Relaxed structures: CsRbOsO4

In CsRbOsO4, every Rb atom was replaced by Na or K. Each began in the structure of CsRbOsO4, and the atoms and the lattice relaxed within its symmetry.

CsRbOsO4 (I-4), relaxed in HISS+SOC (our DFT code):
{"group": "I-4", "cell": {"a": 6.736, "c": 8.431}, "sites": [["Cs", "2a", 0, 0, 0], ["O", "8g", 0.1588, 0.6866, 0.6802], ["Os", "2d", 0, 0.5, 0.75], ["Rb", "2b", 0, 0, 0.5]]}

CsNaOsO4 (I-4), relaxed in SCAN+rVV10 (VASP):
{"group": "I-4", "cell": {"a": 6.315, "c": 7.919}, "sites": [["Cs", "2a", 0, 0, 0], ["Na", "2b", 0, 0, 0.5], ["O", "8g", 0.121, 0.7369, 0.6744], ["Os", "2d", 0, 0.5, 0.75]]}

CsNaOsO4 (I-4), relaxed in HISS+SOC (our DFT code):
{"group": "I-4", "cell": {"a": 6.423, "c": 8.006}, "sites": [["Cs", "2a", 0, 0, 0], ["Na", "2b", 0, 0, 0.5], ["O", "8g", 0.1084, 0.7312, 0.6726], ["Os", "2d", 0, 0.5, 0.75]]}

CsKOsO4 (I-4), relaxed in SCAN+rVV10 (VASP):
{"group": "I-4", "cell": {"a": 6.556, "c": 8.079}, "sites": [["Cs", "2a", 0, 0, 0], ["K", "2b", 0, 0, 0.5], ["O", "8g", 0.157, 0.7061, 0.683], ["Os", "2d", 0, 0.5, 0.75]]}

CsKOsO4 (I-4), relaxed in HSE06 (our DFT code):
{"group": "I-4", "cell": {"a": 6.638, "c": 8.413}, "sites": [["Cs", "2a", 0, 0, 0], ["K", "2b", 0, 0, 0.5], ["O", "8g", 0.1473, 0.703, 0.6809], ["Os", "2d", 0, 0.5, 0.75]]}

CsKOsO4 (I-4), relaxed in HISS+SOC (our DFT code):
{"group": "I-4", "cell": {"a": 6.633, "c": 8.296}, "sites": [["Cs", "2a", 0, 0, 0], ["K", "2b", 0, 0, 0.5], ["O", "8g", 0.1465, 0.7008, 0.6783], ["Os", "2d", 0, 0.5, 0.75]]}

CsKOsO4 (I-4), held on the lattice of CsRbOsO4, relaxed in r2SCAN (our DFT code):
{"group": "I-4", "cell": {"a": 6.707, "c": 8.365}, "sites": [["Cs", "2a", 0, 0, 0], ["K", "2b", 0, 0, 0.5], ["O", "8g", 0.147, 0.7037, 0.6828], ["Os", "2d", 0, 0.5, 0.75]]}

CsKOsO4 (I-4), held on the lattice of CsRbOsO4, relaxed in PBEsol (our DFT code):
{"group": "I-4", "cell": {"a": 6.623, "c": 8.401}, "sites": [["Cs", "2a", 0, 0, 0], ["K", "2b", 0, 0, 0.5], ["O", "8g", 0.1499, 0.7061, 0.6838], ["Os", "2d", 0, 0.5, 0.75]]}

CsKOsO4 (I-4), held on the lattice of CsRbOsO4, relaxed in SCAN+rVV10 (VASP):
{"group": "I-4", "cell": {"a": 6.663, "c": 8.189}, "sites": [["Cs", "2a", 0, 0, 0], ["K", "2b", 0, 0, 0.5], ["O", "8g", 0.1516, 0.7041, 0.6816], ["Os", "2d", 0, 0.5, 0.75]]}

CsKOsO4 (I-4), held on the lattice of CsRbOsO4, relaxed in HSE06 (our DFT code):
{"group": "I-4", "cell": {"a": 6.742, "c": 8.552}, "sites": [["Cs", "2a", 0, 0, 0], ["K", "2b", 0, 0, 0.5], ["O", "8g", 0.141, 0.7022, 0.6806], ["Os", "2d", 0, 0.5, 0.75]]}

CsKOsO4 (I-4), held on the lattice of CsRbOsO4, relaxed in HISS+SOC (our DFT code):
{"group": "I-4", "cell": {"a": 6.736, "c": 8.43}, "sites": [["Cs", "2a", 0, 0, 0], ["K", "2b", 0, 0, 0.5], ["O", "8g", 0.1404, 0.6999, 0.6779], ["Os", "2d", 0, 0.5, 0.75]]}
